Computed properties of TlLi3H4 (Pm-3m)

This crystal was modelled from KLi3H4 (Pm-3m; itself made from KNa3H4 by substitution) by replacing K by Tl.

Method
Structure relaxed by r2SCAN in the program VASP. Relaxed separately: PBEsol (Quantum ESPRESSO) and the machine-learned potential PET-MAD-S 1.6.

Computing times, on virtual CPUs of a shared Intel Xeon server
Method | k-points | One run
r2SCAN (VASP) | 8×8×8 | not given
r2SCAN (GPAW) | 8×8×8 | 76 s on 2 CPUs
PBEsol (Quantum ESPRESSO) | 8×8×8 | not given
r2SCAN+SOC (VASP) | 8×8×8 | not given
HSE06 (VASP) | 5×5×5 | not given
PET-MAD-S 1.6 | n/a | under 1 s on 1 CPU
One run is the wall time to compute the 8-atom cell from scratch, at fixed geometry with those k-points, plus any analysis of its bands, orbitals and charges, which differs between methods.

A machine-learned potential finds that this structure, once disturbed, distorts and gains at least 110 meV per atom. The density of states is a broadened average over interpolated bands, and can be 20% or more from the value at the Fermi level itself.

Structure
The crystal is cubic (Pm-3m). Its primitive cell in fractional coordinates:
a, b, c = 4.49, 4.49, 4.49 Å; α, β, γ = 90°, 90°, 90°
H 0 0 0
H 0.5 0.5 0
H 0.5 0 0.5
H 0 0.5 0.5
Li 0 0 0.5
Li 0 0.5 0
Li 0.5 0 0
Tl 0.5 0.5 0.5

Properties
Formation energy (eV/atom): r2SCAN gives −0.066, PBEsol gives −0.081, PET-MAD-S 1.6 gives −0.035
Volume per atom (Å³): r2SCAN gives 11.32, PBEsol gives 11.01, PET-MAD-S 1.6 gives 11.44
Bulk modulus (GPa): PBEsol gives 28, PET-MAD-S 1.6 gives 29
Density of states at E_F (states/eV per atom): r2SCAN gives 0.10, PBEsol gives 0.11
Shear modulus (GPa): PET-MAD-S 1.6 gives 12
Debye temperature from elasticity (K): PET-MAD-S 1.6 gives 248

It has no band gap in r2SCAN, and the states at the Fermi level are mainly Tl p, Tl s and H s.

Stability
At 0 K, PBEsol finds it unstable, with imaginary vibration at the zone centre (down to 623i cm⁻¹).